Relaxed structures: UCuGa

In UCuGa, every Cu atom was replaced by Zn, Ag or Au. Each began in the structure of UCuGa, and the atoms and the lattice relaxed within its symmetry.

UCuGa (P63/mmc), spin-polarized, relaxed in PBEsol+D3(BJ)-ATM (our DFT code):
{"group": "P6_3/mmc", "cell": {"a": 4.529, "c": 5.453}, "sites": [["Cu", "2d", "1/3", "2/3", 0.75], ["Ga", "2c", "1/3", "2/3", 0.25], ["U", "2a", 0, 0, 0]]}

UCuGa (P63/mmc), spin-polarized, relaxed in TM (VASP):
{"group": "P6_3/mmc", "cell": {"a": 4.578, "c": 5.547}, "sites": [["Cu", "2d", "1/3", "2/3", 0.75], ["Ga", "2c", "1/3", "2/3", 0.25], ["U", "2a", 0, 0, 0]]}

UCuGa (P63/mmc), spin-polarized, relaxed in HSE06 (our DFT code):
{"group": "P6_3/mmc", "cell": {"a": 4.681, "c": 5.451}, "sites": [["Cu", "2d", "1/3", "2/3", 0.75], ["Ga", "2c", "1/3", "2/3", 0.25], ["U", "2a", 0, 0, 0]]}

UZnGa (P63/mmc), spin-polarized, unstable to distortion according to a learned potential, relaxed in PBEsol+D3(BJ)-ATM (our DFT code):
{"group": "P6_3/mmc", "cell": {"a": 4.597, "c": 5.567}, "sites": [["Ga", "2c", "1/3", "2/3", 0.25], ["U", "2a", 0, 0, 0], ["Zn", "2d", "1/3", "2/3", 0.75]]}

UZnGa (P63/mmc), spin-polarized, unstable to distortion according to a learned potential, relaxed in TM (VASP):
{"group": "P6_3/mmc", "cell": {"a": 4.661, "c": 5.645}, "sites": [["Ga", "2c", "1/3", "2/3", 0.25], ["U", "2a", 0, 0, 0], ["Zn", "2d", "1/3", "2/3", 0.75]]}

UZnGa (P63/mmc), spin-polarized, unstable to distortion according to a learned potential, relaxed in r2SCAN (our DFT code) (doubtful):
{"group": "P6_3/mmc", "cell": {"a": 4.728, "c": 5.775}, "sites": [["Ga", "2c", "1/3", "2/3", 0.25], ["U", "2a", 0, 0, 0], ["Zn", "2d", "1/3", "2/3", 0.75]]}

UZnGa (P63/mmc), spin-polarized, unstable to distortion according to a learned potential, relaxed in HSE06 (our DFT code) (doubtful):
{"group": "P6_3/mmc", "cell": {"a": 4.755, "c": 5.789}, "sites": [["Ga", "2c", "1/3", "2/3", 0.25], ["U", "2a", 0, 0, 0], ["Zn", "2d", "1/3", "2/3", 0.75]]}

UAgGa (P63/mmc), spin-polarized, relaxed in PBEsol+D3(BJ)-ATM (our DFT code):
{"group": "P6_3/mmc", "cell": {"a": 4.752, "c": 5.533}, "sites": [["Ag", "2d", "1/3", "2/3", 0.75], ["Ga", "2c", "1/3", "2/3", 0.25], ["U", "2a", 0, 0, 0]]}

UAgGa (P63/mmc), spin-polarized, relaxed in r2SCAN (our DFT code):
{"group": "P6_3/mmc", "cell": {"a": 4.875, "c": 5.798}, "sites": [["Ag", "2d", "1/3", "2/3", 0.75], ["Ga", "2c", "1/3", "2/3", 0.25], ["U", "2a", 0, 0, 0]]}

UAgGa (P63/mmc), spin-polarized, relaxed in HSE06 (our DFT code):
{"group": "P6_3/mmc", "cell": {"a": 4.897, "c": 5.776}, "sites": [["Ag", "2d", "1/3", "2/3", 0.75], ["Ga", "2c", "1/3", "2/3", 0.25], ["U", "2a", 0, 0, 0]]}

UAuGa (P63/mmc), spin-polarized, relaxed in PBEsol (our DFT code):
{"group": "P6_3/mmc", "cell": {"a": 4.786, "c": 5.643}, "sites": [["Au", "2d", "1/3", "2/3", 0.75], ["Ga", "2c", "1/3", "2/3", 0.25], ["U", "2a", 0, 0, 0]]}

UAuGa (P63/mmc), spin-polarized, relaxed in PBEsol+D3(BJ)-ATM (our DFT code):
{"group": "P6_3/mmc", "cell": {"a": 4.743, "c": 5.559}, "sites": [["Au", "2d", "1/3", "2/3", 0.75], ["Ga", "2c", "1/3", "2/3", 0.25], ["U", "2a", 0, 0, 0]]}

UAuGa (P63/mmc), spin-polarized, relaxed in r2SCAN (our DFT code):
{"group": "P6_3/mmc", "cell": {"a": 4.828, "c": 5.87}, "sites": [["Au", "2d", "1/3", "2/3", 0.75], ["Ga", "2c", "1/3", "2/3", 0.25], ["U", "2a", 0, 0, 0]]}

UAuGa (P63/mmc), spin-polarized, relaxed in HSE06 (our DFT code):
{"group": "P6_3/mmc", "cell": {"a": 4.85, "c": 5.817}, "sites": [["Au", "2d", "1/3", "2/3", 0.75], ["Ga", "2c", "1/3", "2/3", 0.25], ["U", "2a", 0, 0, 0]]}
